Relaxed structures from a DFT study of Se on O's site in Ga2O3 (C2/m)

They can include metastable forms and reference structures, such as a clean host or a free molecule. Learned potentials proposed many of the starting structures, and made any amorphous part.

A periodic cell (Ga32O47Se), relaxed in r2SCAN:
80
Lattice="7.5168 1.5199 -5.6385 -6.1282 7.5993 -0.0024 4.7396 7.5993 5.6432" pbc="T T T"
O 3.422 6.105 -5.274
Ga 5.252 3.057 -4.587
Ga 5.333 6.061 -4.617
Ga 1.938 9.119 -4.369
O 7.155 3.091 -4.345
O 1.032 7.544 -4.339
Ga 8.246 4.534 -3.954
Ga 2.118 6.097 -3.937
O 5.11 7.567 -3.472
O 4.961 1.52 -3.442
O 4.914 4.569 -3.432
Se 3.043 9.12 -2.368
O 2.578 3.023 -2.212
O 2.568 6.014 -2.161
O 8.677 7.625 -2.196
O 2.556 12.221 -2.18
Ga 5.397 4.576 -1.665
Ga -0.692 6.058 -1.67
Ga -0.673 9.115 -1.678
Ga 5.391 7.605 -1.647
Ga 5.399 10.647 -1.643
Ga 5.413 13.69 -1.633
O 0.296 4.533 -1.366
O 0.307 7.579 -1.399
O 0.288 10.661 -1.398
O 6.402 6.085 -1.35
O 6.397 9.123 -1.338
O 6.405 12.171 -1.343
Ga 2.244 1.499 -1.101
Ga 2.199 4.505 -1.022
Ga 8.312 6.123 -1.04
Ga 8.304 9.133 -1.039
Ga 2.164 7.475 -0.907
Ga 2.152 10.765 -0.92
O -2.02 6.067 -0.376
O -2.009 9.111 -0.387
O 4.087 4.539 -0.335
O 4.123 7.539 -0.252
O 10.203 9.128 -0.347
O 4.127 10.709 -0.252
O 4.063 13.696 -0.347
O -4.056 7.594 0.219
O 2.053 2.991 0.362
O 2.021 6.018 0.398
O 8.14 7.619 0.35
O 2.024 9.128 0.396
O 8.134 10.643 0.365
O 2.028 12.212 0.39
Ga -2.17 7.596 1.012
Ga -2.17 10.643 1.028
Ga 3.87 15.186 1.049
Ga 3.924 6.061 1.085
Ga 3.903 9.13 1.079
Ga 3.94 12.178 1.082
O -0.26 7.591 1.321
O -0.261 10.66 1.337
O -0.277 4.513 1.358
O 5.819 6.079 1.416
O 5.803 9.131 1.411
O 5.838 12.189 1.422
Ga 6.8 7.609 1.64
Ga 0.66 6.051 1.686
Ga 0.679 9.122 1.693
Ga 6.8 10.652 1.671
Ga 0.697 12.175 1.688
O 3.573 4.548 2.225
O 3.51 7.597 2.218
O -2.396 9.144 2.171
O 3.542 10.648 2.242
O 3.532 13.677 2.218
O 1.17 12.149 3.449
O 1.215 15.188 3.378
O 1.141 9.13 3.46
Ga 4.001 7.599 3.964
Ga 4.029 10.616 4.007
O 5.041 9.094 4.272
O -1.094 13.698 4.266
Ga 0.785 10.651 4.614
Ga 0.844 13.68 4.551
O 2.671 10.641 5.287

A periodic cell (Ga32O47Se, charge +4), relaxed in r2SCAN:
80
Lattice="7.5168 1.5199 -5.6385 -6.1282 7.5993 -0.0024 4.7396 7.5993 5.6432" pbc="T T T"
O 3.495 6.094 -5.289
Ga 1.595 9.254 -5.339
Ga 5.409 5.946 -4.759
Ga 5.266 3.059 -4.498
O 7.181 3.032 -4.224
Ga 8.251 4.502 -3.927
Ga 2.274 5.987 -3.901
O 1.724 7.868 -3.927
O 4.964 1.504 -3.392
O 4.886 4.622 -3.435
O 4.462 7.979 -3.218
Se 2.869 8.79 -2.881
O 2.536 3.004 -2.237
O 2.571 5.955 -2.115
O 8.805 7.674 -2.147
O 2.574 12.179 -2.139
Ga 5.404 4.59 -1.667
Ga 5.423 10.719 -1.678
Ga -0.644 6.05 -1.579
Ga 5.416 7.62 -1.552
Ga -0.616 9.122 -1.644
Ga 5.443 13.714 -1.577
O 6.42 6.122 -1.411
O 6.37 9.159 -1.388
O 0.348 10.678 -1.437
O 6.458 12.193 -1.352
O 0.262 4.476 -1.322
O 0.336 7.586 -1.331
Ga 2.345 1.492 -1.156
Ga 2.169 4.451 -0.999
Ga 8.352 6.136 -1.047
Ga 8.218 9.15 -1.025
Ga 2.168 7.428 -0.885
Ga 2.113 10.863 -0.799
O -1.959 9.152 -0.368
O 4.037 10.627 -0.413
O 4.103 4.527 -0.327
O 4.061 7.577 -0.322
O 4.106 13.734 -0.258
O -1.975 6.074 -0.224
O 10.428 9.039 -0.182
O -4.04 7.644 0.147
O 8.081 7.645 0.333
O 1.996 9.16 0.258
O 2.036 2.985 0.359
O 2.001 5.978 0.398
O 8.182 10.593 0.356
O 2.042 12.286 0.456
Ga 3.903 6.01 1.033
Ga -2.162 7.709 0.972
Ga 3.903 9.154 0.977
Ga -2.18 10.67 1.066
Ga 3.97 12.21 1.121
Ga 3.687 15.194 1.12
O 5.77 6.079 1.428
O 5.776 9.123 1.37
O -0.254 10.629 1.378
O 5.879 12.195 1.357
O -0.317 4.542 1.497
O -0.309 7.568 1.459
Ga 6.8 10.623 1.635
Ga 0.708 6.054 1.735
Ga 6.742 7.602 1.657
Ga 0.719 9.097 1.676
Ga 0.656 12.177 1.72
O 3.381 7.603 2.036
O -2.542 9.159 2.188
O 3.585 10.639 2.184
O 3.587 4.571 2.282
O 3.684 13.724 2.276
O 1.287 15.163 3.345
O 1.259 9.077 3.453
O 1.207 12.174 3.464
Ga 3.704 7.517 3.749
Ga 4.058 10.543 3.957
O 4.949 8.917 4.289
O -1.16 13.811 4.434
Ga 0.838 10.627 4.577
Ga 0.901 13.695 4.551
O 2.716 10.566 5.266

A periodic cell (Ga32O47Se, charge +3, atomic moments summing to 0.8 μB), relaxed in r2SCAN:
80
Lattice="7.5168 1.5199 -5.6385 -6.1282 7.5993 -0.0024 4.7396 7.5993 5.6432" pbc="T T T"
O 3.419 6.119 -5.307
Ga 1.62 9.136 -5.175
Ga 5.316 6.054 -4.615
Ga 5.246 3.075 -4.507
O 7.187 3.048 -4.228
O 1.055 7.658 -4.222
Ga 8.235 4.557 -3.952
Ga 2.116 6.164 -3.964
O 4.986 7.578 -3.458
O 4.908 1.535 -3.386
O 4.895 4.593 -3.405
O 4.573 10.235 -3.131
Se 2.988 9.388 -2.799
O 2.57 3.01 -2.191
O 2.523 6.104 -2.164
O 8.807 7.657 -2.167
O 2.581 12.226 -2.169
Ga 5.474 4.599 -1.679
Ga 5.46 7.587 -1.678
Ga -0.619 6.048 -1.646
Ga -0.666 9.129 -1.642
Ga 5.42 13.699 -1.623
Ga 5.491 10.641 -1.459
O 0.345 7.615 -1.363
O 6.453 9.107 -1.353
O 0.311 10.661 -1.357
O 6.44 12.167 -1.416
O 0.31 4.493 -1.336
O 6.468 6.104 -1.336
Ga 2.285 1.473 -1.129
Ga 2.193 4.523 -1.069
Ga 8.385 6.138 -1.015
Ga 8.342 9.14 -0.998
Ga 2.169 10.795 -0.898
Ga 2.154 7.448 -0.829
O 4.104 4.593 -0.388
O -1.981 6.053 -0.377
O 4.071 7.639 -0.416
O -1.982 9.111 -0.255
O 10.338 9.14 -0.276
O 4.1 10.686 -0.258
O 4.107 13.672 -0.303
O -4.047 7.577 0.15
O 2.014 9.131 0.292
O 2.083 2.979 0.394
O 2.021 5.997 0.409
O 8.194 7.631 0.352
O 8.156 10.632 0.361
O 2.028 12.19 0.43
Ga -2.139 7.496 0.94
Ga -2.167 10.748 0.912
Ga 3.944 6.052 1.021
Ga 3.94 9.165 1.018
Ga 3.956 12.178 1.14
Ga 3.887 15.176 1.14
O -0.296 4.55 1.421
O 5.809 6.094 1.393
O -0.289 7.603 1.429
O 5.822 9.134 1.395
O -0.337 10.594 1.421
O 5.871 12.207 1.407
Ga 6.83 7.612 1.616
Ga 0.692 6.059 1.741
Ga 0.738 9.113 1.696
Ga 6.822 10.663 1.679
Ga 0.648 12.153 1.681
O 3.449 7.608 2.047
O 3.611 4.54 2.214
O 3.584 10.612 2.26
O 3.566 13.669 2.265
O 1.263 15.184 3.346
O 1.156 12.14 3.429
O 1.247 9.112 3.463
Ga 3.817 7.58 3.773
Ga 4.04 10.572 4.036
O -1.161 13.788 4.331
O 4.987 8.965 4.37
Ga 0.886 13.67 4.497
Ga 0.832 10.65 4.618
O 2.699 10.635 5.327

A periodic cell (Ga32O47Se, charge +6), relaxed in r2SCAN:
80
Lattice="7.5168 1.5199 -5.6385 -6.1282 7.5993 -0.0024 4.7396 7.5993 5.6432" pbc="T T T"
O 3.416 6.192 -5.257
Ga 1.362 9.152 -5.218
Ga 5.325 6.038 -4.654
Ga 5.203 3.134 -4.493
O 7.115 3.031 -4.166
O 1.006 7.701 -4.109
Ga 8.155 4.53 -3.952
Ga 2.02 6.157 -3.982
O 4.796 1.538 -3.46
O 4.842 4.676 -3.396
Se 3.692 9.134 -3.364
O 4.821 7.817 -3.301
O 2.573 3.067 -2.213
O 2.375 6.163 -2.161
O 2.587 12.134 -2.184
O 8.903 7.624 -2.074
Ga -0.664 9.197 -1.808
Ga 5.438 4.61 -1.671
Ga -0.663 5.911 -1.721
Ga 5.4 13.711 -1.601
Ga 5.537 7.6 -1.469
Ga 5.531 10.693 -1.484
O 6.49 6.087 -1.366
O 0.313 10.673 -1.422
O 6.467 12.212 -1.403
O 0.279 4.417 -1.333
O 6.475 9.145 -1.321
O 0.076 7.577 -1.158
Ga 2.212 1.606 -1.112
Ga 2.177 4.541 -1.059
Ga 8.394 6.091 -0.984
Ga 8.347 9.129 -0.939
Ga 2.11 10.827 -0.872
Ga 2.045 7.428 -0.797
O 4.097 4.575 -0.366
O 4.025 7.625 -0.431
O -1.995 9.184 -0.379
O 4.044 10.585 -0.4
O -2.005 6.037 -0.336
O 10.328 9.123 -0.276
O 4.102 13.639 -0.271
O 1.982 9.126 0.167
O 2.046 2.953 0.394
O 2.01 5.952 0.404
Ga -1.367 7.621 0.376
O 8.149 7.606 0.4
O 8.143 10.664 0.361
O 2.008 12.187 0.44
O -4.176 7.612 0.595
Ga 3.95 6.029 1.011
Ga 3.974 9.126 0.955
Ga -2.184 10.716 0.981
Ga 3.914 12.143 1.121
Ga 3.84 15.144 1.133
O 5.807 6.114 1.449
O 5.827 9.11 1.445
O -0.303 10.555 1.41
O 5.817 12.187 1.377
O -0.335 4.599 1.49
O -0.09 7.591 1.621
Ga 6.8 10.665 1.664
Ga 0.615 12.149 1.695
Ga 0.828 5.986 1.843
Ga 6.851 7.61 1.752
Ga 0.894 9.169 1.754
O 3.39 7.6 1.997
O 3.605 4.544 2.235
O 3.54 10.559 2.198
O 3.481 13.642 2.247
O -2.656 8.898 2.314
O 1.179 12.127 3.44
O 1.357 9.098 3.515
O 1.161 15.193 3.575
Ga 3.734 7.554 3.722
Ga 3.994 10.512 3.993
O 4.956 8.922 4.408
O -1.188 13.817 4.415
Ga 0.807 13.59 4.532
Ga 0.838 10.627 4.62
O 2.691 10.655 5.331

A periodic cell (Ga32O47Se, charge +5, atomic moments summing to 0.8 μB), relaxed in r2SCAN:
80
Lattice="7.5168 1.5199 -5.6385 -6.1282 7.5993 -0.0024 4.7396 7.5993 5.6432" pbc="T T T"
Ga 1.522 9.24 -5.41
O 3.499 6.099 -5.291
Ga 5.408 5.95 -4.759
Ga 5.258 3.062 -4.49
O 7.204 2.992 -4.207
Ga 8.234 4.503 -3.938
Ga 2.282 5.986 -3.896
O 1.756 7.875 -3.928
O 4.95 1.504 -3.398
O 4.882 4.624 -3.432
O 4.522 7.924 -3.28
Se 3.006 8.84 -3.12
O 2.541 3.015 -2.235
O 2.583 12.176 -2.157
O 2.566 6.022 -2.101
O 8.837 7.674 -2.119
Ga 5.404 4.591 -1.664
Ga -0.61 9.138 -1.665
Ga 5.428 10.717 -1.674
Ga -0.629 6.046 -1.599
Ga 5.442 13.712 -1.568
Ga 5.43 7.616 -1.547
O 6.426 6.12 -1.417
O 0.347 7.598 -1.363
O 6.379 9.154 -1.424
O 0.344 10.685 -1.436
O 6.461 12.188 -1.358
O 0.272 4.477 -1.328
Ga 2.318 1.522 -1.126
Ga 2.177 4.463 -1.006
Ga 8.353 6.123 -1.036
Ga 8.21 9.149 -1.004
Ga 2.124 7.41 -0.802
Ga 2.118 10.859 -0.824
O 4.022 7.617 -0.388
O -1.959 9.144 -0.374
O 4.043 10.64 -0.419
O 4.103 4.522 -0.323
O 4.105 13.729 -0.251
O -1.969 6.093 -0.244
O 10.407 9.044 -0.184
O -4.073 7.649 0.238
O 1.995 9.155 0.228
O 8.061 7.638 0.346
O 2.036 2.979 0.356
O 2.001 5.95 0.421
O 8.175 10.598 0.353
O 2.03 12.271 0.448
Ga -2.027 7.703 0.911
Ga 3.915 5.983 1.034
Ga 3.918 9.166 0.953
Ga -2.195 10.654 1.081
Ga 3.966 12.209 1.117
Ga 3.665 15.187 1.121
O 5.773 6.077 1.418
O -0.233 7.569 1.445
O 5.784 9.125 1.354
O -0.27 10.606 1.4
O 5.878 12.205 1.372
O -0.321 4.544 1.498
Ga 6.799 10.628 1.636
Ga 6.733 7.602 1.69
Ga 0.764 9.114 1.691
Ga 0.649 12.166 1.714
Ga 0.729 6.03 1.776
O 3.394 7.597 1.989
O -2.581 9.082 2.184
O 3.574 10.635 2.173
O 3.585 4.552 2.288
O 3.654 13.718 2.276
O 1.239 15.173 3.407
O 1.299 9.065 3.464
O 1.199 12.17 3.462
Ga 3.627 7.525 3.719
Ga 4.052 10.55 3.946
O 4.92 8.914 4.269
O -1.187 13.827 4.426
Ga 0.844 10.62 4.576
Ga 0.882 13.674 4.565
O 2.727 10.568 5.276

A periodic cell (Ga32O47Se), relaxed in r2SCAN:
80
Lattice="7.5168 1.5199 -5.6385 -6.1282 7.5993 -0.0024 4.7396 7.5993 5.6432" pbc="T T T"
O 3.456 6.016 -5.308
Ga 5.258 3.118 -4.644
Ga 5.35 6.089 -4.611
O 7.099 3.171 -4.277
O 0.963 7.439 -4.268
Ga 2.147 6.073 -3.996
Ga 1.33 9.106 -3.586
O 5.28 1.515 -3.429
O 4.887 4.596 -3.443
O 5.114 7.556 -3.394
O 2.647 3.064 -2.252
O 2.588 6.103 -2.211
O 8.711 7.584 -2.216
O 2.602 12.119 -2.236
O 2.443 9.113 -2.122
Ga 5.432 4.569 -1.697
Ga -0.681 6.062 -1.706
Ga 5.474 7.583 -1.615
Ga -0.707 9.121 -1.569
Ga 5.47 10.646 -1.619
O 0.337 4.555 -1.428
O 6.462 6.055 -1.358
O 0.304 7.589 -1.402
O 6.461 9.116 -1.359
O 0.309 10.652 -1.409
O 6.444 12.177 -1.343
Ga 2.211 1.589 -1.138
Ga 2.243 4.581 -1.063
Ga 8.354 6.042 -1.103
Ga 8.365 9.106 -1.066
Ga 2.217 7.583 -0.995
Ga 2.22 10.65 -1.006
O 4.125 4.583 -0.369
O -1.973 6.04 -0.377
O 10.235 9.111 -0.362
O 4.111 10.628 -0.352
O 4.079 13.643 -0.394
O 4.113 7.61 -0.347
O -2.011 9.164 -0.335
O 2.07 3.113 0.315
O 2.059 6.089 0.34
O 8.174 7.613 0.341
O 2.051 12.156 0.314
O 2.052 9.126 0.389
O 8.172 10.603 0.366
Se -4.321 7.594 0.569
Ga 3.939 6.085 1.048
Ga -2.179 10.656 1.032
Ga 3.935 12.15 1.032
Ga 3.866 15.109 0.995
Ga 3.922 9.119 1.067
Ga -2.064 7.597 1.151
O -0.259 10.661 1.341
O -0.253 4.54 1.352
O 5.846 6.089 1.354
O -0.2 7.608 1.354
O 5.829 9.129 1.357
O 5.836 12.162 1.38
Ga 0.758 3.021 1.627
Ga 6.825 7.612 1.634
Ga 6.815 10.647 1.648
Ga 0.729 12.178 1.619
Ga 0.733 6.052 1.65
Ga 0.732 9.154 1.69
O 3.557 4.557 2.179
O 3.558 7.596 2.199
O -2.404 9.173 2.242
O 3.539 10.655 2.182
O 3.475 13.633 2.193
O 1.205 12.135 3.386
O 1.278 15.234 3.359
O 1.184 9.129 3.456
Ga 4.021 10.669 3.949
Ga -2.092 12.149 3.945
Ga 4.062 7.602 3.975
O 5.029 9.161 4.136
O -1.085 13.655 4.139
Ga 0.869 13.635 4.487
Ga 0.821 10.655 4.585
O 2.7 10.657 5.255

A periodic cell (Ga32O47Se, charge +2), relaxed in r2SCAN:
80
Lattice="7.5168 1.5199 -5.6385 -6.1282 7.5993 -0.0024 4.7396 7.5993 5.6432" pbc="T T T"
O 3.5 6.033 -5.353
Ga 5.265 3.114 -4.694
Ga 5.378 6.059 -4.631
O 1.566 7.888 -4.369
O 7.093 3.096 -4.238
Ga 8.237 4.501 -3.993
Ga 2.275 6.13 -3.976
O 4.87 4.568 -3.469
O 5.193 1.452 -3.437
O 5.081 7.503 -3.394
Ga 1.031 9.258 -3.08
O 2.666 3.066 -2.258
O 2.57 6.147 -2.185
O 8.705 7.568 -2.21
O 2.569 12.095 -2.211
O 2.564 9.163 -2.085
Ga 5.41 4.495 -1.719
Ga -0.605 6.114 -1.693
Ga 5.478 7.528 -1.607
Ga 5.468 10.619 -1.629
O 0.329 7.722 -1.525
Ga -1.013 9.042 -1.539
O 0.226 10.48 -1.503
O 0.35 4.578 -1.418
O 6.437 5.98 -1.362
O 6.446 9.08 -1.4
O 6.456 12.155 -1.405
Ga 2.077 1.626 -1.191
Ga 2.248 4.592 -1.059
Ga 8.333 6.033 -1.102
Ga 8.331 9.102 -1.09
Ga 2.279 7.629 -0.957
Ga 2.293 10.659 -0.933
O 4.108 4.521 -0.374
O -1.955 6.099 -0.394
O 10.231 9.082 -0.358
O 4.123 13.702 -0.385
O 4.145 7.605 -0.318
O -2.258 8.982 -0.255
O 4.168 10.669 -0.313
O 2.017 3.046 0.308
O 2.065 6.095 0.328
O 8.126 7.589 0.323
O 8.178 10.596 0.329
O 2.075 12.171 0.335
O 2.078 9.149 0.412
Se -4.508 7.46 0.649
Ga 3.818 15.178 0.897
Ga 3.944 6.077 1.048
Ga 4.009 12.198 1.03
Ga 3.954 9.14 1.098
Ga -2.246 10.627 1.069
Ga -2.052 7.518 1.213
O -0.187 7.579 1.297
O -0.301 10.623 1.276
O -0.247 4.524 1.351
O 5.838 6.077 1.366
O 5.851 9.164 1.387
O 5.921 12.264 1.36
Ga 6.798 7.614 1.633
Ga 6.84 10.698 1.623
Ga 0.694 12.145 1.591
Ga 0.759 6.028 1.654
Ga 0.721 9.137 1.676
O 3.727 13.761 2.149
O 3.522 4.546 2.175
O 3.558 7.596 2.196
O -2.46 9.101 2.231
O 3.587 10.713 2.172
O 1.243 12.125 3.345
O 1.199 9.114 3.434
O 1.248 15.262 3.385
Ga 4.012 10.71 3.936
Ga -2.07 12.137 3.926
Ga 4.047 7.573 3.959
O -1.066 13.645 4.138
O 4.966 9.162 4.159
Ga 0.905 13.622 4.444
Ga 0.826 10.644 4.553
O 2.71 10.652 5.247

A periodic cell (Ga32O47Se, charge +4), relaxed in r2SCAN:
80
Lattice="7.5168 1.5199 -5.6385 -6.1282 7.5993 -0.0024 4.7396 7.5993 5.6432" pbc="T T T"
O 3.457 6.167 -5.352
Ga 5.216 3.083 -4.718
Ga 5.314 6.032 -4.624
O 7.058 2.992 -4.287
O 1.044 7.66 -4.314
Ga 8.144 4.481 -4.011
Ga 2.12 6.195 -4.034
Se 3.381 9.877 -3.861
O 4.881 4.55 -3.486
O 5.069 7.558 -3.452
O 5.005 1.481 -3.392
Ga 0.843 9.089 -3.182
O 2.645 9.199 -2.355
O 2.7 3.091 -2.272
O 2.564 6.166 -2.234
O 8.733 7.542 -2.203
O 2.498 12.112 -2.215
Ga 5.444 4.495 -1.75
Ga -0.616 6.111 -1.751
Ga 5.484 7.528 -1.651
O 0.344 7.751 -1.548
Ga -1.024 9.094 -1.52
O 0.276 10.468 -1.533
Ga 5.553 10.616 -1.455
O 6.466 12.168 -1.459
O 0.344 4.585 -1.429
O 6.43 5.994 -1.377
O 6.474 9.062 -1.414
Ga 2.116 1.681 -1.218
Ga 2.255 4.611 -1.108
Ga 8.322 6.043 -1.068
Ga 8.362 9.082 -1.097
Ga 2.263 7.523 -0.927
Ga 2.212 10.714 -0.933
O 4.14 4.528 -0.4
O -2.011 6.131 -0.445
O 4.137 7.615 -0.362
O 10.194 9.099 -0.37
O 4.087 13.626 -0.389
O 4.113 10.63 -0.338
O -2.229 8.986 -0.186
O 2.028 3.059 0.299
O 2.108 6.045 0.336
O 8.155 7.576 0.338
O 2.081 9.12 0.251
O 8.138 10.642 0.282
O 2.031 12.135 0.352
Ga 3.888 15.111 0.914
Ga -1.868 7.383 1.01
Ga -2.21 10.733 0.993
Ga 3.986 6.097 1.062
Ga 3.993 9.117 1.067
Ga 3.951 12.165 1.07
O -0.284 4.528 1.315
O -0.077 7.547 1.259
O -0.316 10.562 1.27
O 5.872 12.237 1.338
O 5.859 6.089 1.406
O 5.886 9.153 1.412
Ga 0.804 9.122 1.639
Ga 6.846 10.716 1.618
Ga 0.654 12.121 1.597
Ga 0.814 5.965 1.675
Ga 6.858 7.611 1.672
O 3.576 4.555 2.19
O 3.579 7.609 2.202
O 3.58 10.635 2.183
O 3.526 13.687 2.175
O -2.513 8.966 2.316
O 1.224 12.089 3.335
O 1.209 9.098 3.401
O 1.144 15.242 3.52
Ga 4.046 7.592 3.991
Ga 4.027 10.683 3.952
Ga -2.08 12.165 3.968
O 5.01 9.145 4.308
O -1.053 13.68 4.262
Ga 0.861 13.558 4.418
Ga 0.837 10.622 4.529
O 2.688 10.671 5.242

A periodic cell (Ga32O47Se, charge +1, atomic moments summing to 0.8 μB), relaxed in r2SCAN:
80
Lattice="7.5168 1.5199 -5.6385 -6.1282 7.5993 -0.0024 4.7396 7.5993 5.6432" pbc="T T T"
O 3.455 6.07 -5.334
Ga 5.235 3.118 -4.652
Ga 5.35 6.078 -4.615
O 7.072 3.16 -4.258
O 1 7.512 -4.285
Ga 2.156 6.108 -3.994
O 4.867 4.604 -3.451
O 5.225 1.51 -3.413
O 5.105 7.569 -3.426
Ga 1.208 9.137 -3.432
O 2.639 3.056 -2.243
O 2.594 6.119 -2.214
O 8.726 7.575 -2.209
O 2.599 12.113 -2.237
O 2.482 9.123 -2.12
Ga 5.428 4.547 -1.707
Ga -0.64 6.084 -1.721
Ga 5.477 7.571 -1.636
Ga 5.449 10.629 -1.645
Ga -0.777 9.114 -1.549
O 0.344 4.565 -1.42
O 6.456 6.038 -1.374
O 0.322 7.629 -1.429
O 6.457 9.111 -1.387
O 0.3 10.613 -1.434
O 6.438 12.16 -1.394
Ga 2.16 1.596 -1.14
Ga 2.25 4.589 -1.068
Ga 8.353 6.035 -1.104
Ga 8.355 9.101 -1.068
Ga 2.246 7.596 -0.987
Ga 2.234 10.648 -0.993
O 4.127 4.555 -0.368
O -1.964 6.08 -0.395
O 10.224 9.111 -0.359
O 4.096 13.654 -0.393
O 4.135 7.604 -0.348
O -2.07 9.098 -0.3
O 4.126 10.638 -0.348
O 2.055 3.099 0.326
O 2.079 6.084 0.332
O 8.166 7.607 0.336
O 2.051 12.148 0.312
O 2.076 9.13 0.397
O 8.156 10.617 0.354
Se -4.386 7.618 0.649
Ga 3.96 6.079 1.036
Ga -2.204 10.645 1.045
Ga 3.956 12.155 1.031
Ga 3.871 15.121 0.97
Ga -1.989 7.547 1.098
Ga 3.943 9.121 1.069
O -0.255 4.548 1.346
O -0.155 7.593 1.346
O -0.279 10.622 1.334
O 5.855 6.08 1.367
O 5.845 9.132 1.371
O 5.859 12.196 1.366
Ga 0.728 3.017 1.633
Ga 6.833 7.606 1.633
Ga 6.814 10.667 1.647
Ga 0.709 12.148 1.598
Ga 0.776 6.032 1.657
Ga 0.764 9.146 1.695
O 3.584 4.561 2.195
O 3.571 7.586 2.197
O -2.483 9.092 2.199
O 3.559 10.662 2.179
O 3.509 13.649 2.183
O 1.211 12.122 3.368
O 1.249 15.233 3.388
O 1.204 9.124 3.46
Ga 4.016 10.688 3.948
Ga 4.038 7.608 3.971
Ga -2.061 12.169 3.964
O 5.002 9.165 4.165
O -1.044 13.695 4.218
Ga 0.924 13.628 4.452
Ga 0.811 10.647 4.58
O 2.693 10.673 5.258

A periodic cell (Ga32O47Se, charge +3, atomic moments summing to 0.8 μB), relaxed in r2SCAN:
80
Lattice="7.5168 1.5199 -5.6385 -6.1282 7.5993 -0.0024 4.7396 7.5993 5.6432" pbc="T T T"
O 3.494 6.044 -5.357
Se 2.925 8.918 -4.875
Ga 5.258 3.114 -4.701
Ga 5.375 6.067 -4.649
O 7.1 3.072 -4.256
O 1.555 7.857 -4.316
Ga 8.223 4.504 -3.996
Ga 2.279 6.074 -3.964
O 4.882 4.581 -3.482
O 4.992 7.583 -3.46
O 5.173 1.452 -3.426
Ga 0.99 9.28 -3.033
O 2.681 3.095 -2.281
O 2.584 6.146 -2.183
O 8.718 7.567 -2.192
O 2.551 12.1 -2.215
O 2.556 9.161 -2.092
Ga 5.402 4.505 -1.723
Ga -0.612 6.107 -1.691
Ga 5.441 7.556 -1.648
Ga 5.457 10.629 -1.648
O 0.323 7.721 -1.518
Ga -1.012 9.045 -1.528
O 0.221 10.486 -1.504
O 0.35 4.575 -1.405
O 6.411 6.013 -1.404
O 6.437 9.087 -1.435
O 6.454 12.157 -1.424
Ga 2.126 1.666 -1.234
Ga 2.25 4.602 -1.055
Ga 8.311 6.034 -1.097
Ga 8.317 9.103 -1.087
Ga 2.274 7.629 -0.953
Ga 2.303 10.666 -0.936
O 4.11 4.507 -0.369
O -1.974 6.134 -0.386
O 4.108 13.698 -0.371
O 4.143 7.608 -0.327
O -2.268 8.967 -0.26
O 10.223 9.074 -0.344
O 4.171 10.674 -0.316
O 2.013 3.018 0.303
O 2.08 6.086 0.326
O 8.101 7.59 0.329
O 8.172 10.601 0.319
O 2.061 12.167 0.337
O 2.09 9.159 0.403
Ga 3.779 15.168 0.909
Ga 3.95 6.073 1.043
Ga 3.993 12.192 1.041
Ga 3.96 9.139 1.08
Ga -2.249 10.633 1.08
Ga -1.936 7.553 1.165
O -0.113 7.58 1.295
O -0.305 10.603 1.283
O -0.256 4.543 1.36
O 5.833 6.065 1.375
O 5.848 9.154 1.406
O 5.906 12.249 1.356
Ga 6.784 7.601 1.644
Ga 6.831 10.688 1.602
Ga 0.682 12.131 1.597
Ga 0.803 6.015 1.673
Ga 0.766 9.151 1.689
O 3.517 4.549 2.186
O 3.56 7.598 2.19
O -2.486 9.07 2.202
O 3.612 10.69 2.191
O 3.701 13.752 2.162
O 1.242 12.128 3.348
O 1.223 9.11 3.445
O 1.205 15.255 3.422
Ga -2.082 12.143 3.944
Ga 4.019 7.565 3.952
Ga 4.046 10.679 3.955
O -1.071 13.656 4.186
O 5.005 9.117 4.252
Ga 0.889 13.613 4.45
Ga 0.828 10.639 4.544
O 2.719 10.657 5.245

A periodic cell (Ga32O47Se), relaxed in r2SCAN:
80
Lattice="7.5168 1.5199 -5.6385 -6.1282 7.5993 -0.0024 4.7396 7.5993 5.6432" pbc="T T T"
O 3.414 6.053 -5.328
Ga 5.348 3.056 -4.582
Ga 5.312 6.043 -4.644
O 1.121 7.584 -4.25
O 7.242 3.04 -4.217
Ga 8.244 4.565 -3.97
Ga 2.114 6.054 -3.987
Ga 2.117 9.111 -3.968
O 4.975 1.507 -3.457
O 4.826 7.536 -3.525
O 4.943 4.556 -3.44
O 2.626 3.055 -2.214
O 2.598 6.086 -2.208
O 8.83 7.528 -2.234
O 2.569 9.112 -2.184
O 2.591 12.15 -2.192
Ga 5.168 7.338 -1.755
Ga 5.174 10.892 -1.757
Ga 5.407 4.479 -1.677
Ga -0.703 6.057 -1.661
Ga -0.726 9.081 -1.685
O 0.313 4.559 -1.394
O 6.396 5.994 -1.42
O 0.278 7.579 -1.37
O 0.277 10.586 -1.369
O 6.393 12.241 -1.433
Se 6.381 9.11 -1.169
Ga 8.671 9.116 -1.156
Ga 2.234 1.531 -1.072
Ga 2.207 4.56 -1.056
Ga 8.317 6.074 -1.02
Ga 2.152 7.594 -1.023
Ga 2.153 10.636 -1.02
O 4.09 4.561 -0.357
O -2.024 6.071 -0.358
O -2.031 9.112 -0.362
O 3.991 7.536 -0.315
O 10.353 9.121 -0.343
O 3.993 10.703 -0.32
O 4.116 13.675 -0.338
O 2.027 3.071 0.327
O -4.095 7.593 0.329
O 1.99 6.062 0.352
O 8.243 7.539 0.386
O 2.006 9.114 0.361
O 8.244 10.69 0.373
O 1.988 12.182 0.356
Ga -2.228 7.595 1.04
Ga -2.214 10.674 0.998
Ga 3.887 6.091 1.064
Ga 3.905 9.129 1.069
Ga 3.913 12.162 1.059
Ga 3.963 15.165 1.07
O -0.31 4.551 1.394
O 5.813 6.109 1.373
O -0.322 7.601 1.407
O -0.321 10.645 1.383
O 5.845 12.139 1.37
Ga 6.863 7.607 1.644
O 5.787 9.119 1.614
Ga 6.868 10.628 1.647
Ga 0.681 6.068 1.671
Ga 0.683 9.133 1.67
Ga 0.669 12.179 1.67
O -2.696 9.175 2.114
O 3.555 4.578 2.195
O 3.526 7.611 2.228
O 3.542 10.653 2.21
O 3.581 13.659 2.219
O 1.309 9.183 3.4
O 1.188 12.158 3.427
O 1.217 15.195 3.428
Ga 4.153 7.643 3.947
Ga 4.046 10.65 3.966
Ga -2.106 12.246 3.967
O -1.05 13.709 4.248
O 5.07 9.165 4.323
Ga 0.798 10.64 4.595
Ga 0.846 13.676 4.579
O 2.736 10.651 5.288
